Relaxed structures: B2CO

Hydrostatic pressure was applied to B2CO. The atoms and the lattice relaxed at each pressure.

B2CO (I-42d), relaxed in vdW-DF2 (VASP):
{"group": "I-42d", "cell": {"a": 3.772, "c": 7.58}, "sites": [["B", "8d", 0.2228, 0.75, 0.125], ["C", "4a", 0, 0, 0], ["O", "4b", 0, 0, 0.5]]}

B2CO (I-42d), at 2.5 GPa, relaxed in r2SCAN (our DFT code):
{"group": "I-42d", "cell": {"a": 3.696, "c": 7.451}, "sites": [["B", "8d", 0.2293, 0.75, 0.125], ["C", "4a", 0, 0, 0], ["O", "4b", 0, 0, 0.5]]}

B2CO (I-42d), at 2.5 GPa, relaxed in PBEsol (our DFT code):
{"group": "I-42d", "cell": {"a": 3.689, "c": 7.434}, "sites": [["B", "8d", 0.2315, 0.75, 0.125], ["C", "4a", 0, 0, 0], ["O", "4b", 0, 0, 0.5]]}

B2CO (I-42d), at 2.5 GPa, relaxed in vdW-DF2 (VASP):
{"group": "I-42d", "cell": {"a": 3.759, "c": 7.557}, "sites": [["B", "8d", 0.2234, 0.75, 0.125], ["C", "4a", 0, 0, 0], ["O", "4b", 0, 0, 0.5]]}

B2CO (I-42d), at 2.5 GPa, relaxed in LDA (SIESTA):
{"group": "I-42d", "cell": {"a": 3.663, "c": 7.383}, "sites": [["B", "8d", 0.2346, 0.75, 0.125], ["C", "4a", 0, 0, 0], ["O", "4b", 0, 0, 0.5]]}

B2CO (I-42d), at 5 GPa, relaxed in r2SCAN (our DFT code):
{"group": "I-42d", "cell": {"a": 3.686, "c": 7.431}, "sites": [["B", "8d", 0.2297, 0.75, 0.125], ["C", "4a", 0, 0, 0], ["O", "4b", 0, 0, 0.5]]}

B2CO (I-42d), at 5 GPa, relaxed in PBEsol (our DFT code):
{"group": "I-42d", "cell": {"a": 3.679, "c": 7.415}, "sites": [["B", "8d", 0.232, 0.75, 0.125], ["C", "4a", 0, 0, 0], ["O", "4b", 0, 0, 0.5]]}

B2CO (I-42d), at 5 GPa, relaxed in vdW-DF2 (VASP):
{"group": "I-42d", "cell": {"a": 3.748, "c": 7.534}, "sites": [["B", "8d", 0.224, 0.75, 0.125], ["C", "4a", 0, 0, 0], ["O", "4b", 0, 0, 0.5]]}

B2CO (I-42d), at 5 GPa, relaxed in LDA (SIESTA):
{"group": "I-42d", "cell": {"a": 3.654, "c": 7.364}, "sites": [["B", "8d", 0.235, 0.75, 0.125], ["C", "4a", 0, 0, 0], ["O", "4b", 0, 0, 0.5]]}

B2CO (I-42d), at 10 GPa, relaxed in r2SCAN (our DFT code):
{"group": "I-42d", "cell": {"a": 3.667, "c": 7.394}, "sites": [["B", "8d", 0.2305, 0.75, 0.125], ["C", "4a", 0, 0, 0], ["O", "4b", 0, 0, 0.5]]}

B2CO (I-42d), at 10 GPa, relaxed in PBEsol (our DFT code):
{"group": "I-42d", "cell": {"a": 3.66, "c": 7.377}, "sites": [["B", "8d", 0.2328, 0.75, 0.125], ["C", "4a", 0, 0, 0], ["O", "4b", 0, 0, 0.5]]}

B2CO (I-42d), at 10 GPa, relaxed in vdW-DF2 (VASP):
{"group": "I-42d", "cell": {"a": 3.725, "c": 7.491}, "sites": [["B", "8d", 0.225, 0.75, 0.125], ["C", "4a", 0, 0, 0], ["O", "4b", 0, 0, 0.5]]}

B2CO (I-42d), at 10 GPa, relaxed in LDA (SIESTA):
{"group": "I-42d", "cell": {"a": 3.636, "c": 7.328}, "sites": [["B", "8d", 0.2357, 0.75, 0.125], ["C", "4a", 0, 0, 0], ["O", "4b", 0, 0, 0.5]]}
